Relaxed structures: Zn2PBr

In Zn2PBr, one P atom in 9 was replaced by Si, As or Te. All runs used one cell of 36 atoms, in which the atoms and the lattice relaxed.

Zn2PBr (P3m1), relaxed in PBEsol (GPAW):
{"group": "P3m1", "cell": {"a": 3.965, "c": 6.816}, "sites": [["Br", "1b", "1/3", "2/3", 0.8753], ["P", "1c", "2/3", "1/3", 0.3938], ["Zn", "1b", "1/3", "2/3", 0.4172], ["Zn", "1c", "2/3", "1/3", 0.0637]]}

Zn2PBr (P3m1), relaxed in PBE (CP2K):
{"group": "P3m1", "cell": {"a": 4.044, "c": 7.332}, "sites": [["Br", "1b", "1/3", "2/3", 0.8901], ["P", "1c", "2/3", "1/3", 0.383], ["Zn", "1b", "1/3", "2/3", 0.4048], ["Zn", "1c", "2/3", "1/3", 0.0721]]}

Si substituting for P in Zn2PBr (P3m1), 1 in 9, relaxed in r2SCAN (VASP):
{"group": "R3m", "cell": {"a": 11.945, "c": 21.117}, "sites": [["Br", "9b", 0.2179, 0.4358, 0.9305], ["Br", "9b", 0.222, 0.444, 0.2612], ["Br", "9b", 0.2222, 0.4443, 0.5941], ["P", "3a", 0, 0, 0.427], ["P", "3a", 0, 0, 0.7603], ["P", "18c", 0.0003, 0.3345, 0.0942], ["Si", "3a", 0, 0, 0.0806], ["Zn", "3a", 0, 0, 0.1902], ["Zn", "3a", 0, 0, 0.5338], ["Zn", "3a", 0, 0, 0.8671], ["Zn", "9b", 0.2205, 0.4411, 0.75], ["Zn", "9b", 0.222, 0.111, 0.7524], ["Zn", "9b", 0.2222, 0.1111, 0.419], ["Zn", "18c", 0.0044, 0.3338, 0.8675]]}

Si substituting for P in Zn2PBr (P3m1), 1 in 9, relaxed in PBEsol (GPAW):
{"group": "R3m", "cell": {"a": 11.896, "c": 20.576}, "sites": [["Br", "9b", 0.2184, 0.4368, 0.9324], ["Br", "9b", 0.2218, 0.4436, 0.5962], ["Br", "9b", 0.2222, 0.4443, 0.2633], ["P", "3a", 0, 0, 0.4247], ["P", "3a", 0, 0, 0.7592], ["P", "18c", 0.0006, 0.3326, 0.4259], ["Si", "3a", 0, 0, 0.0796], ["Zn", "3a", 0, 0, 0.1926], ["Zn", "3a", 0, 0, 0.5345], ["Zn", "3a", 0, 0, 0.869], ["Zn", "9b", 0.22, 0.4399, 0.7485], ["Zn", "9b", 0.2217, 0.1108, 0.7505], ["Zn", "9b", 0.2219, 0.111, 0.4163], ["Zn", "18c", 0.0035, 0.3342, 0.8689]]}

As substituting for P in Zn2PBr (P3m1), 1 in 9, relaxed in r2SCAN (VASP):
{"group": "R3m", "cell": {"a": 11.989, "c": 20.966}, "sites": [["As", "3a", 0, 0, 0.0871], ["Br", "9b", 0.2217, 0.4434, 0.9285], ["Br", "9b", 0.2221, 0.4443, 0.5952], ["Br", "9b", 0.2222, 0.4443, 0.2617], ["P", "3a", 0, 0, 0.4262], ["P", "3a", 0, 0, 0.7596], ["P", "18c", 0.0006, 0.3352, 0.0929], ["Zn", "3a", 0, 0, 0.1983], ["Zn", "3a", 0, 0, 0.5334], ["Zn", "3a", 0, 0, 0.8667], ["Zn", "9b", 0.2185, 0.437, 0.7508], ["Zn", "9b", 0.2218, 0.1109, 0.4186], ["Zn", "9b", 0.2219, 0.1109, 0.7523], ["Zn", "18c", 0.0003, 0.3329, 0.8667]]}

As substituting for P in Zn2PBr (P3m1), 1 in 9, relaxed in PBEsol (GPAW):
{"group": "R3m", "cell": {"a": 11.937, "c": 20.456}, "sites": [["As", "3a", 0, 0, 0.0861], ["Br", "9b", 0.2216, 0.4432, 0.9306], ["Br", "9b", 0.222, 0.444, 0.597], ["Br", "9b", 0.2221, 0.111, 0.5969], ["P", "3a", 0, 0, 0.4242], ["P", "3a", 0, 0, 0.7583], ["P", "18c", 0.0008, 0.3353, 0.0914], ["Zn", "3a", 0, 0, 0.2004], ["Zn", "3a", 0, 0, 0.5342], ["Zn", "3a", 0, 0, 0.8683], ["Zn", "9b", 0.2184, 0.4368, 0.7491], ["Zn", "9b", 0.2218, 0.1109, 0.7505], ["Zn", "9b", 0.2218, 0.1109, 0.4163], ["Zn", "18c", 0.0003, 0.3334, 0.8681]]}

As substituting for P in Zn2PBr (P3m1), 1 in 9, relaxed in PBE (CP2K):
{"group": "R3m", "cell": {"a": 12.176, "c": 22.163}, "sites": [["As", "3a", 0, 0, 0.0907], ["Br", "9b", 0.2213, 0.4425, 0.925], ["Br", "9b", 0.2221, 0.111, 0.9246], ["Br", "9b", 0.2221, 0.111, 0.5913], ["P", "3a", 0, 0, 0.4282], ["P", "3a", 0, 0, 0.7616], ["P", "18c", 0.0006, 0.335, 0.0953], ["Zn", "3a", 0, 0, 0.198], ["Zn", "3a", 0, 0, 0.5312], ["Zn", "3a", 0, 0, 0.8647], ["Zn", "9b", 0.2191, 0.4381, 0.7557], ["Zn", "9b", 0.222, 0.111, 0.7541], ["Zn", "9b", 0.2221, 0.111, 0.4209], ["Zn", "18c", 0.0002, 0.3334, 0.5315]]}

Te substituting for P in Zn2PBr (P3m1), 1 in 9, relaxed in r2SCAN (VASP):
{"group": "R3m", "cell": {"a": 12.109, "c": 20.88}, "sites": [["Br", "9b", 0.2134, 0.4267, 0.93], ["Br", "9b", 0.2211, 0.1105, 0.593], ["Br", "9b", 0.222, 0.111, 0.929], ["P", "3a", 0, 0, 0.4231], ["P", "3a", 0, 0, 0.7601], ["P", "18c", 0.0025, 0.3391, 0.0927], ["Te", "3a", 0, 0, 0.0908], ["Zn", "3a", 0, 0, 0.2162], ["Zn", "3a", 0, 0, 0.5314], ["Zn", "3a", 0, 0, 0.8681], ["Zn", "9b", 0.2086, 0.4171, 0.7482], ["Zn", "9b", 0.2207, 0.1103, 0.751], ["Zn", "9b", 0.2209, 0.1104, 0.4153], ["Zn", "18c", 0.0027, 0.3358, 0.5342]]}

Te substituting for P in Zn2PBr (P3m1), 1 in 9, relaxed in PBEsol (GPAW):
{"group": "R3m", "cell": {"a": 12.059, "c": 20.364}, "sites": [["Br", "9b", 0.2165, 0.4329, 0.931], ["Br", "9b", 0.2207, 0.1104, 0.5951], ["Br", "9b", 0.2217, 0.1108, 0.9315], ["P", "3a", 0, 0, 0.4217], ["P", "3a", 0, 0, 0.7584], ["P", "18c", 0.0027, 0.3393, 0.091], ["Te", "3a", 0, 0, 0.0907], ["Zn", "3a", 0, 0, 0.217], ["Zn", "3a", 0, 0, 0.5326], ["Zn", "3a", 0, 0, 0.8692], ["Zn", "9b", 0.2089, 0.4179, 0.7468], ["Zn", "9b", 0.2206, 0.1103, 0.7494], ["Zn", "9b", 0.2208, 0.1104, 0.4137], ["Zn", "18c", 0.0028, 0.3346, 0.5353]]}
